Sr4ZnAl (P4/mmm)

This crystal was modelled from Ca4ZnAl (P4/mmm) by replacing Ca by Sr.

The geometry is from r2SCAN (our DFT code, 500 eV cutoff) under symmetry constraints. Values from PBEsol (our DFT code) follow a separate relaxation.

Computing times, on virtual CPUs of a shared Intel Xeon server
Method | k-points | One run
r2SCAN (our DFT code) | 10×10×3 | 36 s on 1 CPU
PBEsol (our DFT code) | 10×10×3 | 41 s on 1 CPU
SCAN (VASP) | 10×10×3 | not given
SCAN+rVV10 (VASP) | 10×10×3 | not given
HSE06 (our DFT code) | 8×8×3 | 92 s on 4 CPUs
One run is the wall time to compute the 6-atom cell from scratch, at fixed geometry with those k-points, plus any analysis of its bands, orbitals and charges, which differs between methods.

The plasma energy is the unscreened one, from the bands' slopes on the Fermi surface, which was sampled on a fine grid of its own, and not on the k-mesh. It is not the plasmon's energy, which is shifted by transitions between bands. Among metals that have been measured, Drude fits to optical data mostly come within 10% of such values for simple and noble metals. They are up to about 40% lower for transition metals and their compounds, and lower still for strongly correlated ones. The mean over directions is a root mean square. The resistivity is only the part that phonons cause in a perfect, ordered crystal, by the Boltzmann equation with harmonic phonons and no thermal expansion. In tests, half of 74 compounds measured 1.1 to 2 times r2SCAN's value, or 1.2 to 2.1 times PBEsol's, in part from their defects. A quarter measured more, carbides often several times as much, and a few about a third less than was computed. The mean over directions is the inverse of the mean conductivity, and is near a polycrystal's value.

Tetragonal, P4/mmm (No. 123), with a = 3.979 Å, c = 14.429 Å
Al 1d (1/2, 1/2, 1/2)
Sr 2g (0, 0, 0.3666), 2h (1/2, 1/2, 0.1281)
Zn 1a (0, 0, 0)

At 0 K, r2SCAN finds no imaginary vibration in a supercell of 108 atoms.

Method | Formation energy (eV/atom) | Volume per atom (Å³) | Resistivity from phonons at 300 K (mean over directions), in μΩ cm | Drude plasma energy (mean over directions), in eV
r2SCAN | −0.120 | 38.08 | 42.6 | 3.21
PBEsol | −0.101 | 35.88 | 36.1 | 3.07

It has no band gap in r2SCAN. It has none in HSE06 either.